Relaxed structures: MgF2

Films of MgF2 with (001) faces were cut to different thicknesses. Each has the bulk's composition, and bare surfaces. The in-plane lattice was held at the bulk's, and all atoms relaxed.

The (001) surface of MgF2 (P42/mnm), 4.6 Å film, relaxed in PBEsol (GPAW):
9
Lattice="4.641 0 0 0 4.641 0 0 0 16.0551" pbc="T T F"
F 3.645 0.995 6.486
F 0.995 3.645 6.486
Mg 2.32 2.32 6.632
Mg 0 0 8.028
F 1.375 1.375 8.028
F 3.266 3.266 8.028
Mg 2.32 2.32 9.423
F 3.645 0.995 9.569
F 0.995 3.645 9.569

The (001) surface of MgF2 (P42/mnm), 7.6 Å film, relaxed in PBEsol (GPAW):
15
Lattice="4.641 0 0 0 4.641 0 0 0 19.1102" pbc="T T F"
F 3.643 0.998 6.452
F 0.998 3.643 6.452
Mg 2.32 2.32 6.673
Mg 0 0 7.918
F 1.387 1.387 8.057
F 3.254 3.254 8.057
F 3.73 0.911 9.555
Mg 2.32 2.32 9.555
F 0.911 3.73 9.555
F 1.387 1.387 11.053
F 3.254 3.254 11.053
Mg 0 0 11.192
Mg 2.32 2.32 12.438
F 3.643 0.998 12.658
F 0.998 3.643 12.658

The (001) surface of MgF2 (P42/mnm), 10.7 Å film, relaxed in PBEsol (GPAW):
21
Lattice="4.641 0 0 0 4.641 0 0 0 22.1654" pbc="T T F"
F 3.64 1.001 6.441
F 1.001 3.64 6.441
Mg 2.32 2.32 6.689
Mg 0 0 7.886
F 1.386 1.386 8.071
F 3.255 3.255 8.071
F 3.73 0.911 9.523
F 0.911 3.73 9.523
Mg 2.32 2.32 9.59
Mg 0 0 11.083
F 1.404 1.404 11.083
F 3.237 3.237 11.083
F 3.73 0.911 12.643
Mg 2.32 2.32 12.575
F 0.911 3.73 12.643
F 1.386 1.386 14.095
F 3.255 3.255 14.095
Mg 0 0 14.279
Mg 2.32 2.32 15.476
F 3.64 1.001 15.724
F 1.001 3.64 15.724

The (001) surface of MgF2 (P42/mnm), 13.7 Å film, relaxed in PBEsol (GPAW):
27
Lattice="4.641 0 0 0 4.641 0 0 0 25.2205" pbc="T T F"
F 3.639 1.002 6.434
F 1.002 3.639 6.434
Mg 2.32 2.32 6.69
Mg 0 0 7.872
F 1.386 1.386 8.07
F 3.255 3.255 8.07
F 3.729 0.912 9.508
F 0.912 3.729 9.508
Mg 2.32 2.32 9.597
Mg 0 0 11.05
F 1.405 1.405 11.091
F 3.236 3.236 11.091
F 3.73 0.911 12.61
Mg 2.32 2.32 12.61
F 0.911 3.73 12.61
F 1.405 1.405 14.129
F 3.236 3.236 14.129
Mg 0 0 14.17
Mg 2.32 2.32 15.623
F 3.729 0.912 15.713
F 0.912 3.729 15.713
F 1.386 1.386 17.151
F 3.255 3.255 17.151
Mg 0 0 17.348
Mg 2.32 2.32 18.53
F 3.639 1.002 18.786
F 1.002 3.639 18.786
